Relaxed structures: W2MoO9

Shear strain was applied to W2MoO9 between [100] and [010]. The strain is the decrease of the right angle between them, in hundredths of a radian. Indices refer to the conventional cell of the ordered crystal (Cmmm). On the cubic axes of the simpler crystal in which Mo and W aren't told apart, [010] is of the type <110> and [100] is of the type <110>. Only the atoms relaxed in the strained cells.

W2MoO9 (Cmmm), +0.75% shear strain between [100] and [010], relaxed in PBE (VASP):
{"group": "P2/m", "cell": {"a": 5.416, "b": 3.829, "c": 8.542, "beta": 108.05}, "sites": [["Mo", "1d", 0.5, 0, 0], ["O", "1c", 0, 0, 0.5], ["O", "1e", 0.5, 0.5, 0], ["O", "1g", 0.5, 0, 0.5], ["O", "2m", 0.1668, 0, 0.834], ["O", "2m", 0.3346, 0, 0.1662], ["O", "2n", 0.1664, 0.5, 0.3321], ["W", "2m", 0.1663, 0, 0.3327]]}

W2MoO9 (Cmmm), +1.5% shear strain between [100] and [010], relaxed in PBE (VASP):
{"group": "P2/m", "cell": {"a": 5.417, "b": 3.829, "c": 8.523, "beta": 107.67}, "sites": [["Mo", "1d", 0.5, 0, 0], ["O", "1c", 0, 0, 0.5], ["O", "1e", 0.5, 0.5, 0], ["O", "1g", 0.5, 0, 0.5], ["O", "2m", 0.1654, 0, 0.8343], ["O", "2m", 0.3364, 0, 0.1666], ["O", "2n", 0.1667, 0.5, 0.3321], ["W", "2m", 0.1663, 0, 0.3327]]}

W2MoO9 (Cmmm), +2.25% shear strain between [100] and [010], relaxed in PBE (VASP):
{"group": "P2/m", "cell": {"a": 5.417, "b": 3.829, "c": 8.504, "beta": 107.28}, "sites": [["Mo", "1d", 0.5, 0, 0], ["O", "1c", 0, 0, 0.5], ["O", "1e", 0.5, 0.5, 0], ["O", "1g", 0.5, 0, 0.5], ["O", "2m", 0.1642, 0, 0.8345], ["O", "2m", 0.3378, 0, 0.1669], ["O", "2n", 0.1671, 0.5, 0.3321], ["W", "2m", 0.1663, 0, 0.3327]]}
